Relaxed structures: GaAl2PAs2

In GaAl2PAs2, one P atom in 8 (next to 1 Al and 3 Ga) was replaced by Si, S or Sb. All runs used one cell of 48 atoms, in which the atoms and the lattice relaxed.

Si substituting for P (next to 1 Al and 3 Ga) in GaAl2PAs2 (P3m1), 1 in 8, relaxed in r2SCAN:
{"group": "P3m1", "cell": {"a": 7.938, "c": 19.464}, "sites": [["Al", "1a", 0, 0, 0.8305], ["Al", "1b", "1/3", "2/3", 0.5021], ["Al", "1c", "2/3", "1/3", 0.1653], ["Al", "1c", "2/3", "1/3", 0.6731], ["Al", "3d", 0.0003, 0.5002, 0.8336], ["Al", "3d", 0.1666, 0.3332, 0.1634], ["Al", "3d", 0.1675, 0.3349, 0.6721], ["Al", "3d", 0.3333, 0.1667, 0.5031], ["As", "1a", 0, 0, 0.4599], ["As", "1b", "1/3", "2/3", 0.1205], ["As", "1b", "1/3", "2/3", 0.6276], ["As", "1c", "2/3", "1/3", 0.2913], ["As", "3d", 0.1667, 0.3335, 0.2901], ["As", "3d", 0.3335, 0.1667, 0.6291], ["As", "3d", 0.3354, 0.1677, 0.1214], ["As", "3d", 0.5001, 0.0002, 0.4598], ["Ga", "1a", 0, 0, 0.3339], ["Ga", "1b", "1/3", "2/3", 0.9936], ["Ga", "3d", 0.0005, 0.5002, 0.3341], ["Ga", "3d", 0.332, 0.166, 0.9945], ["P", "1c", "2/3", "1/3", 0.7951], ["P", "3d", 0.1677, 0.3355, 0.7935], ["P", "3d", 0.5007, 0.0014, 0.9561], ["Si", "1a", 0, 0, 0.9547]]}

Si substituting for P (next to 1 Al and 3 Ga) in GaAl2PAs2 (P3m1), 1 in 8, relaxed in PBEsol:
{"group": "P3m1", "cell": {"a": 7.928, "c": 19.432}, "sites": [["Al", "1a", 0, 0, 0.8307], ["Al", "1b", "1/3", "2/3", 0.5023], ["Al", "1c", "2/3", "1/3", 0.165], ["Al", "1c", "2/3", "1/3", 0.6738], ["Al", "3d", 0.0003, 0.5002, 0.8339], ["Al", "3d", 0.1665, 0.3329, 0.1629], ["Al", "3d", 0.1675, 0.335, 0.6727], ["Al", "3d", 0.3333, 0.1667, 0.5034], ["As", "1a", 0, 0, 0.4597], ["As", "1b", "1/3", "2/3", 0.12], ["As", "1b", "1/3", "2/3", 0.6278], ["As", "1c", "2/3", "1/3", 0.2912], ["As", "3d", 0.1667, 0.3335, 0.2899], ["As", "3d", 0.3335, 0.1667, 0.6295], ["As", "3d", 0.3356, 0.1678, 0.1207], ["As", "3d", 0.5002, 0.0003, 0.4597], ["Ga", "1a", 0, 0, 0.3338], ["Ga", "1b", "1/3", "2/3", 0.993], ["Ga", "3d", 0.0005, 0.5003, 0.334], ["Ga", "3d", 0.3318, 0.1659, 0.9935], ["P", "1c", "2/3", "1/3", 0.7957], ["P", "3d", 0.1677, 0.3355, 0.7941], ["P", "3d", 0.5008, 0.0017, 0.9563], ["Si", "1a", 0, 0, 0.9551]]}

S substituting for P (next to 1 Al and 3 Ga) in GaAl2PAs2 (P3m1), 1 in 8, relaxed in r2SCAN:
{"group": "P3m1", "cell": {"a": 7.95, "c": 19.325}, "sites": [["Al", "1a", 0, 0, "5/6"], ["Al", "1b", "1/3", "2/3", 0.5036], ["Al", "1c", "2/3", "1/3", 0.1628], ["Al", "1c", "2/3", "1/3", 0.6724], ["Al", "3d", 0.1662, 0.3324, 0.6731], ["Al", "3d", 0.1673, 0.3347, 0.1632], ["Al", "3d", 0.3329, 0.1665, 0.5027], ["Al", "3d", 0.5006, 0.0012, 0.8318], ["As", "1a", 0, 0, 0.4598], ["As", "1b", "1/3", "2/3", 0.1201], ["As", "1b", "1/3", "2/3", 0.6309], ["As", "1c", "2/3", "1/3", 0.2897], ["As", "3d", 0.0002, 0.5001, 0.4602], ["As", "3d", 0.1667, 0.3334, 0.2899], ["As", "3d", 0.3319, 0.1659, 0.1204], ["As", "3d", 0.3331, 0.1666, 0.6297], ["Ga", "1a", 0, 0, 0.3333], ["Ga", "1b", "1/3", "2/3", 0.9937], ["Ga", "3d", 0.0001, 0.5, 0.3335], ["Ga", "3d", 0.3493, 0.1746, 0.9945], ["P", "1c", "2/3", "1/3", 0.795], ["P", "3d", 0.0023, 0.5011, 0.9544], ["P", "3d", 0.1659, 0.3318, 0.7964], ["S", "1a", 0, 0, 0.9557]]}

S substituting for P (next to 1 Al and 3 Ga) in GaAl2PAs2 (P3m1), 1 in 8, relaxed in PBEsol:
{"group": "P3m1", "cell": {"a": 7.936, "c": 19.315}, "sites": [["Al", "1a", 0, 0, 0.8333], ["Al", "1b", "1/3", "2/3", 0.5038], ["Al", "1c", "2/3", "1/3", 0.1627], ["Al", "1c", "2/3", "1/3", 0.6724], ["Al", "3d", 0.1661, 0.3321, 0.6734], ["Al", "3d", 0.1675, 0.3351, 0.1635], ["Al", "3d", 0.333, 0.1665, 0.5029], ["Al", "3d", 0.5007, 0.0013, 0.8315], ["As", "1a", 0, 0, 0.4597], ["As", "1b", "1/3", "2/3", 0.1197], ["As", "1b", "1/3", "2/3", 0.6312], ["As", "1c", "2/3", "1/3", 0.2897], ["As", "3d", 0.0003, 0.5001, 0.4601], ["As", "3d", 0.1667, 0.3334, 0.29], ["As", "3d", 0.3315, 0.1658, 0.1202], ["As", "3d", 0.3331, 0.1665, 0.6298], ["Ga", "1a", 0, 0, 0.3333], ["Ga", "1b", "1/3", "2/3", 0.9934], ["Ga", "3d", 0.0001, 0.5, 0.3336], ["Ga", "3d", 0.3491, 0.1745, 0.9944], ["P", "1c", "2/3", "1/3", 0.795], ["P", "3d", 0.0024, 0.5012, 0.954], ["P", "3d", 0.1659, 0.3318, 0.7966], ["S", "1a", 0, 0, 0.9558]]}

Sb substituting for P (next to 1 Al and 3 Ga) in GaAl2PAs2 (P3m1), 1 in 8, relaxed in r2SCAN:
{"group": "P3m1", "cell": {"a": 7.972, "c": 19.494}, "sites": [["Al", "1a", 0, 0, 0.8224], ["Al", "1b", "1/3", "2/3", 0.5011], ["Al", "1c", "2/3", "1/3", 0.1684], ["Al", "1c", "2/3", "1/3", 0.672], ["Al", "3d", 0.1667, 0.3335, 0.164], ["Al", "3d", 0.1681, 0.3362, 0.6705], ["Al", "3d", 0.3333, 0.1667, 0.5023], ["Al", "3d", 0.5006, 0.0011, 0.8331], ["As", "1a", 0, 0, 0.4597], ["As", "1b", "1/3", "2/3", 0.1214], ["As", "1b", "1/3", "2/3", 0.6263], ["As", "1c", "2/3", "1/3", 0.2933], ["As", "3d", 0.1668, 0.3336, 0.2904], ["As", "3d", 0.3334, 0.1667, 0.6287], ["As", "3d", 0.3375, 0.1688, 0.1236], ["As", "3d", 0.5001, 0.0001, 0.4598], ["Ga", "1a", 0, 0, 0.3336], ["Ga", "1b", "1/3", "2/3", 0.9953], ["Ga", "3d", 0.0009, 0.5005, 0.3341], ["Ga", "3d", 0.3526, 0.1763, 0.9978], ["P", "1c", "2/3", "1/3", 0.7944], ["P", "3d", 0.1689, 0.3379, 0.7922], ["P", "3d", 0.5003, 0.0005, 0.9558], ["Sb", "1a", 0, 0, 0.9552]]}

Sb substituting for P (next to 1 Al and 3 Ga) in GaAl2PAs2 (P3m1), 1 in 8, relaxed in PBEsol:
{"group": "P3m1", "cell": {"a": 7.963, "c": 19.463}, "sites": [["Al", "1a", 0, 0, 0.822], ["Al", "1b", "1/3", "2/3", 0.501], ["Al", "1c", "2/3", "1/3", 0.1685], ["Al", "1c", "2/3", "1/3", 0.6724], ["Al", "3d", 0.1667, 0.3334, 0.1638], ["Al", "3d", 0.1682, 0.3364, 0.6709], ["Al", "3d", 0.3333, 0.1666, 0.5025], ["Al", "3d", 0.5006, 0.0012, 0.8332], ["As", "1a", 0, 0, 0.4596], ["As", "1b", "1/3", "2/3", 0.121], ["As", "1b", "1/3", "2/3", 0.6263], ["As", "1c", "2/3", "1/3", 0.2934], ["As", "3d", 0.1668, 0.3335, 0.2904], ["As", "3d", 0.3333, 0.1667, 0.629], ["As", "3d", 0.3377, 0.1688, 0.1232], ["As", "3d", 0.5001, 0.0003, 0.4597], ["Ga", "1a", 0, 0, 0.3335], ["Ga", "1b", "1/3", "2/3", 0.995], ["Ga", "3d", 0.001, 0.5005, 0.334], ["Ga", "3d", 0.3528, 0.1764, 0.9974], ["P", "1c", "2/3", "1/3", 0.7948], ["P", "3d", 0.1691, 0.3382, 0.7925], ["P", "3d", 0.5001, 0.0003, 0.9558], ["Sb", "1a", 0, 0, 0.955]]}
